Crystal record: ScNbGa4 (F222)

ScNbGa4 was modelled from ScNbSi4 (F222; itself made from TiSi2 by substitution) by replacing Si by Ga.

The geometry is from PBEsol (VASP, 500 eV cutoff) under symmetry constraints. Values from the machine-learned potential PET-OMAD-S follow a separate relaxation.

Computing times, on virtual CPUs of a shared server
Method | k-points | One run
PBEsol (VASP) | 11×11×11 | 3 min on 4 CPUs
r2SCAN (VASP) | 11×11×11 | 5.7 min on 8 CPUs
PET-OMAD-S | n/a | under 1 s on 1 CPU
One run is the wall time to compute the 6-atom cell from scratch, at fixed geometry with those k-points, plus any analysis of its bands, orbitals and charges, which differs between methods.

A machine-learned potential finds that this structure, once disturbed, distorts and gains at least 71 meV per atom. The density of states is a broadened average over interpolated bands, and can be 20% or more from the value at the Fermi level itself.

{"space_group": "F222 (No. 22)", "abc_angstrom": [5.337, 8.121, 9.369], "angles": [90, 90, 90], "sites": [["Ga", "8f", 0, 0.1617, 0], ["Ga", "8i", 0.25, 0.0915, 0.25], ["Sc", "4b", 0, 0, 0.5], ["Nb", "4d", 0.25, 0.25, 0.75]]}

Method | Formation energy (eV/atom) | Volume per atom (Å³) | Density of states at E_F (states/eV per atom)
PBEsol | −0.271 | 16.92 | 0.71
PET-OMAD-S | −0.307 | 16.87 | n/a

It has no band gap in PBEsol, and the states at the Fermi level are mainly Nb d, Sc d and Ga p.

At 0 K, PET-OMAD-S finds it unstable against strain.